Relaxed structures: HfTiN2

A uniaxial stress strained HfTiN2 along [1-100]. Positive strain is tensile. The atoms and the rest of the lattice relaxed, so that the only stress is the imposed one.

HfTiN2 (P-6m2), -1% uniaxial strain along [1-100], relaxed in PBEsol (Quantum ESPRESSO):
{"group": "Amm2", "cell": {"a": 5.232, "b": 3.038, "c": 5.195}, "sites": [["Hf", "2b", 0.5, 0, 0.6666], ["N", "4c", 0.2399, 0, 0.0003], ["Ti", "2a", 0, 0, 0.3329]]}

HfTiN2 (P-6m2), +1% uniaxial strain along [1-100], relaxed in PBEsol (Quantum ESPRESSO):
{"group": "Amm2", "cell": {"a": 5.216, "b": 3.022, "c": 5.3}, "sites": [["Hf", "2b", 0.5, 0, 0.3334], ["N", "4c", 0.2404, 0, 0.0003], ["Ti", "2a", 0, 0, 0.666]]}

HfTiN2 (P-6m2), +2% uniaxial strain along [1-100], relaxed in PBEsol (Quantum ESPRESSO):
{"group": "Amm2", "cell": {"a": 5.21, "b": 3.014, "c": 5.352}, "sites": [["Hf", "2b", 0.5, 0, 0.3337], ["N", "4c", 0.2406, 0, 0.0006], ["Ti", "2a", 0, 0, 0.6652]]}

HfTiN2 (P-6m2), +2% uniaxial strain along [1-100], other dimensions held, relaxed in PBEsol (Quantum ESPRESSO):
{"group": "Amm2", "cell": {"a": 5.224, "b": 3.03, "c": 5.352}, "sites": [["Hf", "2b", 0.5, 0, 0.3337], ["N", "4c", 0.2408, 0, 0.0004], ["Ti", "2a", 0, 0, 0.6654]]}
